Relaxed structures: NbTi2TaSi4

In NbTi2TaSi4 at 16 GPa, every Si atom was replaced by C or Ge. Each began in the structure of NbTi2TaSi4, and the atoms and the lattice relaxed at 16 GPa within its symmetry.

NbTi2TaSi4 (Pmmm), at 16 GPa, relaxed in r2SCAN (VASP):
{"group": "Pmmm", "cell": {"a": 3.485, "b": 4.309, "c": 7.387}, "sites": [["Nb", "1g", 0, 0.5, 0.5], ["Si", "2q", 0, 0, 0.2424], ["Si", "2t", 0.5, 0.5, 0.2423], ["Ta", "1d", 0.5, 0, 0.5], ["Ti", "1b", 0.5, 0, 0], ["Ti", "1e", 0, 0.5, 0]]}

NbTi2TaC4 (Pmmm), at 16 GPa, relaxed in r2SCAN (VASP):
{"group": "Pmmm", "cell": {"a": 3.162, "b": 4.554, "c": 5.814}, "sites": [["C", "2q", 0, 0, 0.2437], ["C", "2t", 0.5, 0.5, 0.2418], ["Nb", "1g", 0, 0.5, 0.5], ["Ta", "1d", 0.5, 0, 0.5], ["Ti", "1b", 0.5, 0, 0], ["Ti", "1e", 0, 0.5, 0]]}

NbTi2TaC4 (Pmmm), at 16 GPa, relaxed in PBEsol (GPAW):
{"group": "Pmmm", "cell": {"a": 3.171, "b": 4.443, "c": 5.771}, "sites": [["C", "2q", 0, 0, 0.2435], ["C", "2t", 0.5, 0.5, 0.2424], ["Nb", "1g", 0, 0.5, 0.5], ["Ta", "1d", 0.5, 0, 0.5], ["Ti", "1b", 0.5, 0, 0], ["Ti", "1e", 0, 0.5, 0]]}

NbTi2TaC4 (Pmmm), at 16 GPa, relaxed in PBE (CP2K):
{"group": "Pmmm", "cell": {"a": 3.173, "b": 4.544, "c": 5.824}, "sites": [["C", "2q", 0, 0, 0.2449], ["C", "2t", 0.5, 0.5, 0.2414], ["Nb", "1g", 0, 0.5, 0.5], ["Ta", "1d", 0.5, 0, 0.5], ["Ti", "1b", 0.5, 0, 0], ["Ti", "1e", 0, 0.5, 0]]}

NbTi2TaGe4 (Pmmm), at 16 GPa, relaxed in r2SCAN (VASP):
{"group": "Pmmm", "cell": {"a": 3.543, "b": 4.54, "c": 7.428}, "sites": [["Ge", "2q", 0, 0, 0.242], ["Ge", "2t", 0.5, 0.5, 0.2415], ["Nb", "1g", 0, 0.5, 0.5], ["Ta", "1d", 0.5, 0, 0.5], ["Ti", "1b", 0.5, 0, 0], ["Ti", "1e", 0, 0.5, 0]]}

NbTi2TaGe4 (Pmmm), at 16 GPa, relaxed in PBEsol (GPAW):
{"group": "Pmmm", "cell": {"a": 3.514, "b": 4.489, "c": 7.429}, "sites": [["Ge", "2q", 0, 0, 0.2412], ["Ge", "2t", 0.5, 0.5, 0.2413], ["Nb", "1g", 0, 0.5, 0.5], ["Ta", "1d", 0.5, 0, 0.5], ["Ti", "1b", 0.5, 0, 0], ["Ti", "1e", 0, 0.5, 0]]}

NbTi2TaGe4 (Pmmm), at 16 GPa, relaxed in PBE (CP2K):
{"group": "Pmmm", "cell": {"a": 3.554, "b": 4.551, "c": 7.5}, "sites": [["Ge", "2q", 0, 0, 0.2418], ["Ge", "2t", 0.5, 0.5, 0.2411], ["Nb", "1g", 0, 0.5, 0.5], ["Ta", "1d", 0.5, 0, 0.5], ["Ti", "1b", 0.5, 0, 0], ["Ti", "1e", 0, 0.5, 0]]}
